Relaxed structures: Ru2GeSi

Biaxial strain was applied to Ru2GeSi in the (010) plane. Positive strain is tensile. The atoms and the rest of the lattice relaxed, so that the only stress is the imposed one.

Ru2GeSi (P21), relaxed in r2SCAN+rVV10 (VASP):
{"group": "P2_1", "cell": {"a": 4.771, "b": 4.779, "c": 4.789, "beta": 90.91}, "sites": [["Ge", "2a", 0.3358, 0.0888, 0.4108], ["Ru", "2a", 0.1267, 0.6209, 0.3741], ["Ru", "2a", 0.369, 0.8765, 0.8827], ["Si", "2a", 0.1616, 0.4138, 0.9177]]}

Ru2GeSi (P21), -1.2% biaxial strain in the (010) plane, relaxed in r2SCAN (VASP):
{"group": "P2_1", "cell": {"a": 4.719, "b": 4.852, "c": 4.737, "beta": 90.99}, "sites": [["Ge", "2a", 0.3394, 0.0853, 0.4101], ["Ru", "2a", 0.1255, 0.6209, 0.3769], ["Ru", "2a", 0.3704, 0.8761, 0.886], ["Si", "2a", 0.1582, 0.4177, 0.9165]]}

Ru2GeSi (P21), -1.2% biaxial strain in the (010) plane, relaxed in PBEsol (VASP):
{"group": "P2_1", "cell": {"a": 4.698, "b": 4.83, "c": 4.713, "beta": 90.95}, "sites": [["Ge", "2a", 0.3402, 0.0865, 0.4094], ["Ru", "2a", 0.1274, 0.6189, 0.3792], ["Ru", "2a", 0.3682, 0.8782, 0.8878], ["Si", "2a", 0.1578, 0.4164, 0.9151]]}

Ru2GeSi (P21), -1.2% biaxial strain in the (010) plane, relaxed in r2SCAN+rVV10 (VASP):
{"group": "P2_1", "cell": {"a": 4.714, "b": 4.846, "c": 4.731, "beta": 90.91}, "sites": [["Ge", "2a", 0.3395, 0.0855, 0.4099], ["Ru", "2a", 0.1258, 0.6206, 0.3777], ["Ru", "2a", 0.3698, 0.8766, 0.8861], ["Si", "2a", 0.158, 0.4173, 0.9163]]}

Ru2GeSi (P21), +1.2% biaxial strain in the (010) plane, relaxed in r2SCAN (VASP):
{"group": "P2_1", "cell": {"a": 4.834, "b": 4.726, "c": 4.852, "beta": 90.99}, "sites": [["Ge", "2a", 0.3323, 0.0917, 0.4117], ["Ru", "2a", 0.1267, 0.6214, 0.3697], ["Ru", "2a", 0.3691, 0.8759, 0.8791], ["Si", "2a", 0.1654, 0.4109, 0.9191]]}

Ru2GeSi (P21), +1.2% biaxial strain in the (010) plane, relaxed in PBEsol (VASP):
{"group": "P2_1", "cell": {"a": 4.812, "b": 4.702, "c": 4.827, "beta": 90.95}, "sites": [["Ge", "2a", 0.334, 0.0922, 0.4111], ["Ru", "2a", 0.1287, 0.6193, 0.3725], ["Ru", "2a", 0.3667, 0.8783, 0.8812], ["Si", "2a", 0.1641, 0.4103, 0.9177]]}

Ru2GeSi (P21), +1.2% biaxial strain in the (010) plane, relaxed in r2SCAN+rVV10 (VASP):
{"group": "P2_1", "cell": {"a": 4.828, "b": 4.72, "c": 4.846, "beta": 90.91}, "sites": [["Ge", "2a", 0.3327, 0.0916, 0.4116], ["Ru", "2a", 0.1271, 0.6212, 0.3706], ["Ru", "2a", 0.3686, 0.8765, 0.8793], ["Si", "2a", 0.1649, 0.4107, 0.9189]]}

Ru2GeSi (P21), +2.4% biaxial strain in the (010) plane, relaxed in r2SCAN (VASP):
{"group": "P2_1", "cell": {"a": 4.891, "b": 4.673, "c": 4.909, "beta": 90.99}, "sites": [["Ge", "2a", 0.3299, 0.094, 0.4129], ["Ru", "2a", 0.1265, 0.6216, 0.3663], ["Ru", "2a", 0.3691, 0.876, 0.8759], ["Si", "2a", 0.1683, 0.4084, 0.9203]]}

Ru2GeSi (P21), +2.4% biaxial strain in the (010) plane, relaxed in PBEsol (VASP):
{"group": "P2_1", "cell": {"a": 4.869, "b": 4.648, "c": 4.885, "beta": 90.95}, "sites": [["Ge", "2a", 0.3316, 0.0946, 0.4119], ["Ru", "2a", 0.1286, 0.6194, 0.369], ["Ru", "2a", 0.3667, 0.8784, 0.8779], ["Si", "2a", 0.1667, 0.4076, 0.9189]]}

Ru2GeSi (P21), +2.4% biaxial strain in the (010) plane, relaxed in r2SCAN+rVV10 (VASP):
{"group": "P2_1", "cell": {"a": 4.885, "b": 4.666, "c": 4.904, "beta": 90.91}, "sites": [["Ge", "2a", 0.33, 0.094, 0.4124], ["Ru", "2a", 0.127, 0.6213, 0.3671], ["Ru", "2a", 0.3686, 0.8766, 0.8761], ["Si", "2a", 0.1678, 0.4081, 0.9199]]}

Ru2GeSi (P21), +2.4% biaxial strain in the (010) plane, other dimensions held, relaxed in r2SCAN (VASP):
{"group": "P2_1", "cell": {"a": 4.891, "b": 4.785, "c": 4.909, "beta": 90.99}, "sites": [["Ge", "2a", 0.3306, 0.0904, 0.4134], ["Ru", "2a", 0.1233, 0.6247, 0.3658], ["Ru", "2a", 0.3729, 0.8725, 0.8759], ["Si", "2a", 0.1675, 0.4124, 0.9206]]}

Ru2GeSi (P21), +2.4% biaxial strain in the (010) plane, other dimensions held, relaxed in PBEsol (VASP):
{"group": "P2_1", "cell": {"a": 4.869, "b": 4.763, "c": 4.885, "beta": 90.95}, "sites": [["Ge", "2a", 0.3321, 0.0911, 0.4124], ["Ru", "2a", 0.1255, 0.6223, 0.3686], ["Ru", "2a", 0.3703, 0.875, 0.8781], ["Si", "2a", 0.1662, 0.4116, 0.9191]]}

Ru2GeSi (P21), +2.4% biaxial strain in the (010) plane, other dimensions held, relaxed in r2SCAN+rVV10 (VASP):
{"group": "P2_1", "cell": {"a": 4.885, "b": 4.779, "c": 4.904, "beta": 90.91}, "sites": [["Ge", "2a", 0.3309, 0.0903, 0.4131], ["Ru", "2a", 0.1237, 0.6244, 0.3666], ["Ru", "2a", 0.3724, 0.873, 0.8761], ["Si", "2a", 0.1671, 0.4122, 0.9202]]}
